Relaxed structures: V

The outermost plane of V on both faces of a (0001) film of V was replaced by Ti, Mn or Nb. The film has 13 atoms in its cell. They relaxed, at the in-plane lattice that an earlier step gave it.

A (0001) film of V, about 11 Å thick, relaxed in PBEsol:
13
Lattice="4.1865 0 0 -2.0932 3.6256 0 0 0 22.771" pbc="T T F"
V 0 2.417 6.595
V 2.093 1.209 7.277
V 0 0 7.947
V 0 2.417 8.86
V 2.093 1.209 9.709
V 0 0 10.538
V 0 2.417 11.386
V 2.093 1.209 12.233
V 0 0 13.062
V 0 2.417 13.911
V 2.093 1.209 14.824
V 0 0 15.494
V 0 2.417 16.176

A (0001) film of V, about 11 Å thick, with Ti for the outermost V, relaxed in PBEsol:
13
Lattice="4.1865 0 0 -2.0932 3.6256 0 0 0 22.5811" pbc="T T F"
Ti 0 2.417 6.2
V 2.093 1.209 7.236
V 0 0 7.834
V 0 2.417 8.719
V 2.093 1.209 9.587
V 0 0 10.444
V 0 2.417 11.291
V 2.093 1.209 12.137
V 0 0 12.994
V 0 2.417 13.862
V 2.093 1.209 14.747
V 0 0 15.345
Ti 0 2.417 16.381

A (0001) film of V, about 11 Å thick, with Mn for the outermost V, relaxed in PBEsol:
13
Lattice="4.1865 0 0 -2.0932 3.6256 0 0 0 22.5811" pbc="T T F"
Mn 0 2.417 6.636
V 2.093 1.209 7.123
V 0 0 7.826
V 0 2.417 8.749
V 2.093 1.209 9.639
V 0 0 10.443
V 0 2.417 11.291
V 2.093 1.209 12.138
V 0 0 12.942
V 0 2.417 13.832
V 2.093 1.209 14.755
V 0 0 15.458
Mn 0 2.417 15.945

A (0001) film of V, about 11 Å thick, with Nb for the outermost V, relaxed in PBEsol:
13
Lattice="4.1865 0 0 -2.0932 3.6256 0 0 0 22.5811" pbc="T T F"
Nb 0 2.417 6.27
V 2.093 1.209 7.145
V 0 0 7.829
V 0 2.417 8.773
V 2.093 1.209 9.585
V 0 0 10.444
V 0 2.417 11.291
V 2.093 1.209 12.138
V 0 0 12.996
V 0 2.417 13.808
V 2.093 1.209 14.752
V 0 0 15.436
Nb 0 2.417 16.311
